Relaxed structures: Ni2Cu7

In Ni2Cu7, every Ni atom was replaced by Co, Rh, Ag or Pt. Each began in the structure of Ni2Cu7, and the atoms and the lattice relaxed within its symmetry.

Ni2Cu7 (P-31m), relaxed in PBEsol:
{"group": "P-31m", "cell": {"a": 4.326, "c": 6.133}, "sites": [["Cu", "1a", 0, 0, 0], ["Cu", "6k", 0, 0.3344, 0.3314], ["Ni", "2c", "1/3", "2/3", 0]]}

Ni2Cu7 (P-31m), relaxed in r2SCAN+rVV10:
{"group": "P-31m", "cell": {"a": 4.322, "c": 6.129}, "sites": [["Cu", "1a", 0, 0, 0], ["Cu", "6k", 0, 0.3344, 0.3315], ["Ni", "2c", "1/3", "2/3", 0]]}

Ni2Cu7 (P-31m), relaxed in HSE06:
{"group": "P-31m", "cell": {"a": 4.396, "c": 6.21}, "sites": [["Cu", "1a", 0, 0, 0], ["Cu", "6k", 0, 0.3349, 0.3304], ["Ni", "2c", "1/3", "2/3", 0]]}

Co2Cu7 (P-31m), spin-polarized, relaxed in r2SCAN:
{"group": "P-31m", "cell": {"a": 4.334, "c": 6.255}, "sites": [["Co", "2c", "1/3", "2/3", 0], ["Cu", "1a", 0, 0, 0], ["Cu", "6k", 0, 0.3329, 0.3329]]}

Co2Cu7 (P-31m), spin-polarized, relaxed in r2SCAN+rVV10:
{"group": "P-31m", "cell": {"a": 4.318, "c": 6.228}, "sites": [["Co", "2c", "1/3", "2/3", 0], ["Cu", "1a", 0, 0, 0], ["Cu", "6k", 0, 0.3329, 0.333]]}

Co2Cu7 (P-31m), spin-polarized, relaxed in HSE06:
{"group": "P-31m", "cell": {"a": 4.486, "c": 6.299}, "sites": [["Co", "2c", "1/3", "2/3", 0], ["Cu", "1a", 0, 0, 0], ["Cu", "6k", 0, 0.3328, 0.334]]}

Rh2Cu7 (P-31m), relaxed in PBEsol:
{"group": "P-31m", "cell": {"a": 4.446, "c": 6.267}, "sites": [["Cu", "1a", 0, 0, 0], ["Cu", "6k", 0, 0.3312, 0.3389], ["Rh", "2c", "1/3", "2/3", 0]]}

Rh2Cu7 (P-31m), relaxed in r2SCAN+rVV10:
{"group": "P-31m", "cell": {"a": 4.449, "c": 6.265}, "sites": [["Cu", "1a", 0, 0, 0], ["Cu", "6k", 0, 0.3309, 0.3392], ["Rh", "2c", "1/3", "2/3", 0]]}

Rh2Cu7 (P-31m), relaxed in HSE06:
{"group": "P-31m", "cell": {"a": 4.491, "c": 6.373}, "sites": [["Cu", "1a", 0, 0, 0], ["Cu", "6k", 0, 0.3318, 0.3375], ["Rh", "2c", "1/3", "2/3", 0]]}

Ag2Cu7 (P-31m), relaxed in r2SCAN+rVV10:
{"group": "P-31m", "cell": {"a": 4.564, "c": 6.323}, "sites": [["Ag", "2c", "1/3", "2/3", 0], ["Cu", "1a", 0, 0, 0], ["Cu", "6k", 0, 0.327, 0.3438]]}

Ag2Cu7 (P-31m), relaxed in HSE06:
{"group": "P-31m", "cell": {"a": 4.649, "c": 6.448}, "sites": [["Ag", "2c", "1/3", "2/3", 0], ["Cu", "1a", 0, 0, 0], ["Cu", "6k", 0, 0.3272, 0.3432]]}

Pt2Cu7 (P-31m), relaxed in PBEsol:
{"group": "P-31m", "cell": {"a": 4.523, "c": 6.275}, "sites": [["Cu", "1a", 0, 0, 0], ["Cu", "6k", 0, 0.33, 0.3417], ["Pt", "2c", "1/3", "2/3", 0]]}

Pt2Cu7 (P-31m), relaxed in r2SCAN+rVV10:
{"group": "P-31m", "cell": {"a": 4.529, "c": 6.27}, "sites": [["Cu", "1a", 0, 0, 0], ["Cu", "6k", 0, 0.3297, 0.3421], ["Pt", "2c", "1/3", "2/3", 0]]}

Pt2Cu7 (P-31m), relaxed in HSE06:
{"group": "P-31m", "cell": {"a": 4.582, "c": 6.367}, "sites": [["Cu", "1a", 0, 0, 0], ["Cu", "6k", 0, 0.3305, 0.3402], ["Pt", "2c", "1/3", "2/3", 0]]}

Ag2Cu7 (P-31m), held on the lattice of Ni2Cu7, relaxed in r2SCAN:
{"group": "P-31m", "cell": {"a": 4.34, "c": 6.154}, "sites": [["Ag", "2c", "1/3", "2/3", 0], ["Cu", "1a", 0, 0, 0], ["Cu", "6k", 0, 0.3284, 0.3432]]}

Ag2Cu7 (P-31m), held on the lattice of Ni2Cu7, relaxed in PBEsol:
{"group": "P-31m", "cell": {"a": 4.326, "c": 6.133}, "sites": [["Ag", "2c", "1/3", "2/3", 0], ["Cu", "1a", 0, 0, 0], ["Cu", "6k", 0, 0.3286, 0.3428]]}

Ag2Cu7 (P-31m), held on the lattice of Ni2Cu7, relaxed in r2SCAN+rVV10:
{"group": "P-31m", "cell": {"a": 4.322, "c": 6.129}, "sites": [["Ag", "2c", "1/3", "2/3", 0], ["Cu", "1a", 0, 0, 0], ["Cu", "6k", 0, 0.3284, 0.3431]]}

Ag2Cu7 (P-31m), held on the lattice of Ni2Cu7, relaxed in HSE06:
{"group": "P-31m", "cell": {"a": 4.396, "c": 6.21}, "sites": [["Ag", "2c", "1/3", "2/3", 0], ["Cu", "1a", 0, 0, 0], ["Cu", "6k", 0, 0.3284, 0.3427]]}
